Relaxed structures: InSiTe3

In InSiTe3, one Te atom in 18 was replaced by Co or Au. All runs used one cell of 30 atoms, in which the atoms and the lattice relaxed.

Co substituting for Te in InSiTe3 (P-31m), 1 in 18, spin-polarized, relaxed in r2SCAN+rVV10:
30
Lattice="3.3526 6.1836 -7.1866 3.3526 -6.1836 -7.1866 -6.9305 0 -7.3055" pbc="T T T"
Te 1.075 -2.054 -16.252
Te -2.497 0 -16.277
Te 1.075 2.054 -16.252
Te 4.378 0 -16.134
Si -0.126 0 -15.492
In -0.529 -3.886 -14.689
In -0.529 3.886 -14.689
In 3.342 -2.026 -14.244
In 3.342 2.026 -14.244
Si -0.103 0 -13.176
Te -4.333 -4.284 -12.689
Te -4.333 4.284 -12.689
Te -1.357 -2.035 -12.473
Te -1.357 2.035 -12.473
Te 2.261 0 -12.345
Te 4.309 -3.981 -9.389
Te 4.309 3.981 -9.389
Te -2.592 0 -9.056
Te 0.984 -2.058 -8.973
Te 0.984 2.058 -8.973
Si -0.242 0 -8.216
In 3.257 -2.01 -7.094
In 3.257 2.01 -7.094
Si -6.012 0 -6.366
Co -3.568 0 -6.323
Si -0.256 0 -5.907
Te -1.731 -1.9 -5.267
Te -1.731 1.9 -5.267
Te 2.148 0 -5.184
Si 0.129 0 -1.258

Co substituting for Te in InSiTe3 (P-31m), 1 in 18, spin-polarized, relaxed in rVV10:
30
Lattice="3.3557 6.3096 -7.0717 3.3557 -6.3096 -7.0717 -7.0909 0 -7.2606" pbc="T T T"
Te 1.019 -2.074 -16.098
Te -2.602 0 -16.137
Te 1.019 2.074 -16.098
Te 4.328 0 -15.884
Si -0.202 0 -15.3
In -0.666 -3.942 -14.566
In -0.666 3.942 -14.566
In 3.284 -2.097 -13.955
In 3.284 2.097 -13.955
Si -0.181 0 -12.948
Te -4.407 -4.406 -12.458
Te -4.407 4.406 -12.458
Te -1.475 -2.064 -12.245
Te -1.475 2.064 -12.245
Te 2.187 0 -12.011
Te 4.289 -4.081 -9.363
Te 4.289 4.081 -9.363
Te -2.674 0 -9.029
Te 0.955 -2.092 -8.94
Te 0.955 2.092 -8.94
Si -0.276 0 -8.165
In 3.242 -2.056 -6.975
In 3.242 2.056 -6.975
Si -6.08 0 -6.33
Co -3.648 0 -6.347
Si -0.339 0 -5.826
Te -1.904 -1.875 -5.159
Te -1.904 1.875 -5.159
Te 2.098 0 -5.04
Si 0.115 0 -1.268

Au substituting for Te in InSiTe3 (P-31m), 1 in 18, relaxed in r2SCAN+rVV10:
30
Lattice="3.4847 6.2388 -7.1912 3.483 -6.1201 -7.0855 -6.9773 0.0584 -7.1435" pbc="T T T"
Si 0.336 0.22 -20.19
Te 1.29 -1.79 -16.29
Te -2.462 -3.908 -16.222
Te -2.331 4.177 -16.23
Te -2.415 0.129 -16.132
Te 4.675 0.14 -16.109
Te 1.232 2.206 -16.141
Si -0.016 0.17 -15.413
In -0.026 4.225 -14.283
In 3.565 -1.821 -14.242
In 3.506 2.094 -14.177
Si -0.012 0.103 -13.099
Te -1.22 -1.998 -12.453
Te 2.337 0.027 -12.251
Te -1.252 2.154 -12.34
Te -2.43 0.004 -9.147
Te 1.112 2.101 -8.962
Te 1.108 -2.033 -8.942
Si -0.112 0.031 -8.226
In -3.483 2.314 -7.624
In 3.457 2.137 -7.115
In 3.376 -1.947 -7.045
Si -0.2 -0.028 -5.903
Au -4.309 0.415 -5.516
Te 2.403 -4.08 -5.168
Te 2.201 0.153 -5.189
Te -1.843 1.767 -5.19
Te 2.481 4.236 -5.23
Te -1.204 -2.168 -5.105
Si 0.091 -0.001 -1.073

Au substituting for Te in InSiTe3 (P-31m), 1 in 18, relaxed in rVV10:
30
Lattice="3.5297 6.3613 -7.1011 3.5379 -6.252 -7.002 -7.132 0.0619 -7.0832" pbc="T T T"
Si 0.27 0.235 -19.939
Te 1.326 -1.796 -16.156
Te -2.464 0.125 -16.063
Te -2.414 4.282 -16.129
Te 1.24 2.236 -16.037
Te 4.726 0.085 -15.945
Si -0.044 0.181 -15.283
In -0.082 4.281 -14.092
In 3.613 -1.894 -13.984
In 3.557 2.15 -14.015
Si -0.04 0.09 -12.937
Te -1.22 -2.075 -12.289
Te -4.576 4.381 -12.154
Te -1.329 2.141 -12.127
Te 2.281 4.158 -12.067
Te 2.336 0.058 -12.034
Te 4.553 -4.056 -9.053
Te -2.506 -0.029 -9.095
Te 1.09 -2.07 -8.941
Te 1.056 2.143 -8.91
Si -0.139 0.009 -8.162
In -3.577 2.372 -7.635
In 3.5 2.158 -7.06
In 3.421 -1.98 -6.959
Si -0.226 -0.036 -5.809
Au -4.439 0.47 -5.418
Te 2.204 0.159 -5.06
Te -1.884 1.817 -5.112
Te 2.439 -4.171 -5.02
Si 0.086 0 -1.09
